Computed properties of BaSr2CoSi2O8 (P-3m1)

This crystal was modelled from BaCa2MgSi2O8 (P-3) by replacing Ca by Sr, then replacing Mg by Co.

We optimised the atoms and lattice with plane-wave HSE06 in our DFT code, keeping the symmetry. For comparison we relaxed it with r2SCAN (our DFT code).

Computing times, on virtual CPUs of a shared AMD EPYC server
Method | k-points | One run
HSE06 (our DFT code) | 5×5×3 | 81 s on 4 CPUs
r2SCAN (our DFT code) | 5×5×3 | 60 s on 1 CPU
r2SCAN+rVV10 (our DFT code) | 5×5×3 | 32 s on 1 CPU
CAM-B3LYP (our DFT code) | 3×3×2 | 1.7 min on 1 CPU
PBEsol+DMFT (w2dynamics) | 8×8×6 | not given
One run is the wall time to compute the 14-atom cell from scratch, at fixed geometry with those k-points, plus any analysis of its bands, orbitals and charges, which differs between methods. Semilocal runs correct the energies, forces and stresses of CAM-B3LYP (our DFT code) for a coarse k-mesh, and a single run's time leaves them out. DMFT's k-points and times are for primitive cells, which can have fewer atoms, and one run covers its bands and all the iterations of its loop.

Bulk BaSr2CoSi2O8 was computed with parallel spins. At its relaxed geometry under PBEsol, the lower of two antiparallel starts ends within 15 meV per magnetic atom, so the true order is left open. A review of the runs doubts the volume per atom from CAM-B3LYP (our DFT code), as the result may have an error that comes from the set-up or the analysis.

data_BaSr2CoSi2O8
_symmetry_space_group_name_H-M 'P-3m1'
_symmetry_Int_Tables_number 164
_cell_length_a 5.511
_cell_length_b 5.511
_cell_length_c 7.03
_cell_angle_alpha 90
_cell_angle_beta 90
_cell_angle_gamma 120
loop_
_atom_site_label
_atom_site_fract_x
_atom_site_fract_y
_atom_site_fract_z
O1 0.3333 0.6667 0.0007
O2 0.3512 0.1756 0.3191
Co1 0 0 0.5
Si1 0.6667 0.3333 0.2265
Sr1 0.3333 0.6667 0.3386
Ba1 0 0 0

Band gap (eV): HSE06 gives 4.30, r2SCAN gives 1.40
Formation energy (eV/atom): HSE06 gives −2.889, r2SCAN gives −2.968
Spin moment per atom (μB): HSE06 gives 0.21, r2SCAN gives 0.21
Volume per atom (Å³): HSE06 gives 13.21, r2SCAN gives 13.16

CAM-B3LYP typically makes a semiconductor's gap 2.5 eV too wide. The hybrid CAM-B3LYP in our DFT code disagrees on the band gap, giving 7.77 eV. PBEsol in our DFT code disagrees on the band gap, giving 0.00 eV. The Bethe-Salpeter method HSE06+BSE in the program VASP has no result, as its attraction between an electron and a hole came out nearly as large as the gap, or larger. Dynamical mean-field theory (PBEsol+DMFT in w2dynamics; U = 8.1 eV and J = 0.88 eV on Co d; a static U of 8 eV on O p) describes the paramagnet at 600 K. Such results depend on U and J, and a gap is typically 0.6 eV off. The paramagnet is an insulator, whose states are 91% Co d just below the gap and 94% just above. It has a gap of about 5.1 eV and unscreened d moments of up to 2.9 μB.

At 0 K, HSE06 finds a vibration that is very soft or unstable, though r2SCAN finds no imaginary vibration at the zone centre.